Relaxed structures: ScVIr6

Shear strain was applied to ScVIr6 between [100] and [001]. The strain is the decrease of the right angle between them, in hundredths of a radian. Indices refer to the conventional cell of the ordered crystal (P4/mmm). On the cubic axes of the simpler crystal in which Sc and V aren't told apart, [001] is of the type <100> and [100] is of the type <110>. Only the atoms relaxed in the strained cells.

ScVIr6 (P4/mmm), +0.75% shear strain between [100] and [001], relaxed in r2SCAN (VASP):
{"group": "P2/m", "cell": {"a": 3.846, "b": 5.494, "c": 5.494, "beta": 90.43}, "sites": [["Ir", "1b", 0, 0.5, 0], ["Ir", "1c", 0, 0, 0.5], ["Ir", "4o", 0.4999, 0.2602, 0.7398], ["Sc", "1a", 0, 0, 0], ["V", "1f", 0, 0.5, 0.5]]}

ScVIr6 (P4/mmm), +0.75% shear strain between [100] and [001], relaxed in PBEsol (Quantum ESPRESSO):
{"group": "P2/m", "cell": {"a": 3.821, "b": 5.455, "c": 5.455, "beta": 90.43}, "sites": [["Ir", "1b", 0, 0.5, 0], ["Ir", "1c", 0, 0, 0.5], ["Ir", "4o", 0.4999, 0.2593, 0.7407], ["Sc", "1a", 0, 0, 0], ["V", "1f", 0, 0.5, 0.5]]}

ScVIr6 (P4/mmm), +1.5% shear strain between [100] and [001], relaxed in r2SCAN (VASP):
{"group": "P2/m", "cell": {"a": 3.846, "b": 5.494, "c": 5.494, "beta": 90.86}, "sites": [["Ir", "1b", 0, 0.5, 0], ["Ir", "1c", 0, 0, 0.5], ["Ir", "4o", 0.4999, 0.2602, 0.7398], ["Sc", "1a", 0, 0, 0], ["V", "1f", 0, 0.5, 0.5]]}

ScVIr6 (P4/mmm), +1.5% shear strain between [100] and [001], relaxed in PBEsol (Quantum ESPRESSO):
{"group": "P2/m", "cell": {"a": 3.822, "b": 5.455, "c": 5.455, "beta": 90.86}, "sites": [["Ir", "1b", 0, 0.5, 0], ["Ir", "1c", 0, 0, 0.5], ["Ir", "4o", 0.4999, 0.2593, 0.7407], ["Sc", "1a", 0, 0, 0], ["V", "1f", 0, 0.5, 0.5]]}

ScVIr6 (P4/mmm), +2.25% shear strain between [100] and [001], relaxed in r2SCAN (VASP):
{"group": "P2/m", "cell": {"a": 3.846, "b": 5.494, "c": 5.494, "beta": 91.29}, "sites": [["Ir", "1b", 0, 0.5, 0], ["Ir", "1c", 0, 0, 0.5], ["Ir", "4o", 0.4998, 0.2602, 0.7398], ["Sc", "1a", 0, 0, 0], ["V", "1f", 0, 0.5, 0.5]]}

ScVIr6 (P4/mmm), +2.25% shear strain between [100] and [001], relaxed in PBEsol (Quantum ESPRESSO):
{"group": "P2/m", "cell": {"a": 3.822, "b": 5.455, "c": 5.455, "beta": 91.29}, "sites": [["Ir", "1b", 0, 0.5, 0], ["Ir", "1c", 0, 0, 0.5], ["Ir", "4o", 0.4998, 0.2593, 0.7407], ["Sc", "1a", 0, 0, 0], ["V", "1f", 0, 0.5, 0.5]]}
